Trigonal Mg6Si2Ge from first principles

The starting structure is that of Mg2Si (Fm-3m), with 1/3 of the Si replaced by Ge in one ordered arrangement.

How was it computed?
We optimised the atoms and lattice with plane-wave PBEsol in VASP, keeping the symmetry. We then ran the hybrid HSE03 (VASP) and SCAN (GPAW) on the result. For comparison we relaxed it with the machine-learned potential MACE-MPA-0.

Computing times, on virtual CPUs of a shared server
Method | k-points | One run
PBEsol (VASP) | 8×8×3 | not given
SCAN (GPAW) | 8×8×3 | 5.1 min on 4 CPUs
HSE03 (VASP) | 4×4×2 | not given
MACE-MPA-0 | n/a | under 1 s on 1 CPU
One run is the wall time to compute the 9-atom cell from scratch, at fixed geometry with those k-points, plus any analysis of its bands, orbitals and charges, which differs between methods.

Where are the atoms?
Trigonal, P-3m1 (No. 164), with a = 4.480 Å, c = 10.972 Å
Mg 2d (2/3, 1/3, 0.4169), 2c (0, 0, 0.2510), 2d (1/3, 2/3, 0.0841)
Si 2d (1/3, 2/3, 0.3336)
Ge 1a (0, 0, 0)

What does the calculation predict?
Band gap (eV): PBEsol gives 0.10, HSE03 gives 0.40, SCAN gives 0.40
Formation energy (eV/atom): PBEsol gives −0.202, MACE-MPA-0 gives −0.167
Volume per atom (Å³): PBEsol gives 21.19, MACE-MPA-0 gives 21.44
Bulk modulus (GPa): MACE-MPA-0 gives 51
Highest TO phonon at Γ (cm⁻¹): PBEsol gives 329, MACE-MPA-0 gives 282

What is known of its stability?
At 0 K, PBEsol finds no imaginary vibration at the zone centre.